Crystal record: Rb2PbBr4 (C2/m)

Rb2PbBr4 was modelled from Rb2PbI4 (C2/m) by replacing I by Br.

How was it computed?
r2SCAN: meta-GGA DFT (VASP), gave the structure
HSE06: hybrid DFT (VASP), relaxed for itself
PBEsol: plane-wave DFT (VASP), relaxed for itself

Computing times, on virtual CPUs of a shared Intel Xeon server
Method | k-points | One run
r2SCAN (VASP) | 6×6×6 | not given
r2SCAN (GPAW) | 6×6×6 | 10 min on 8 CPUs
PBEsol (VASP) | 6×6×6 | not given
SCAN (VASP) | 6×6×6 | not given
mTASK (VASP) | 6×6×6 | not given
HSE06 (VASP) | 3×3×3 | not given
M05-2X (VASP) | 3×3×3 | not given
One run is the wall time to compute the 7-atom cell from scratch, at fixed geometry with those k-points, plus any analysis of its bands, orbitals and charges, which differs between methods. Semilocal runs correct the energies, forces and stresses of HSE06 (VASP) for a coarse k-mesh, and a single run's time leaves them out.

Spin-orbit coupling is left out of the properties listed below, though the crystal holds Pb. The formation energy's elemental references include the Br2 molecule. The HSE06 k-mesh is coarse, which can put its gap about 0.1 eV off.

Where are the atoms?
{"space_group": "C2/m (No. 12)", "abc_angstrom": [13.841, 4.542, 9.334], "angles": [90, 116.58, 90], "sites": [["Rb", "4i", 0.3465, 0, 0.3269], ["Br", "4i", 0.0632, 0, 0.3533], ["Br", "4i", 0.6617, 0, 0.0605], ["Pb", "2a", 0, 0, 0]]}

Pb has 6 Br at 3.01 to 3.06 Å.

What is known of its stability?
At 0 K, the machine-learned potential PET-OMat-S finds no imaginary vibration in a supercell of 28 atoms.

What does the calculation predict?
Property | r2SCAN | HSE06 | PBEsol
Band gap (eV) | 3.28 | 3.76 | 2.75
Formation energy (eV/atom) | −1.715 | −1.563 | −1.515
Volume per atom (Å³) | 37.49 | 39.40 | 36.16
Harmonic-mean hole mass (m_e) | 1.61 | n/a | 1.49

In r2SCAN the gap is indirect; the valence edge is mainly Br p and Pb s; the conduction edge is mainly Pb p. M05-2X typically makes a semiconductor's gap 2.1 eV too wide. The hybrid M05-2X in the program VASP disagrees on the band gap, giving 6.22 eV.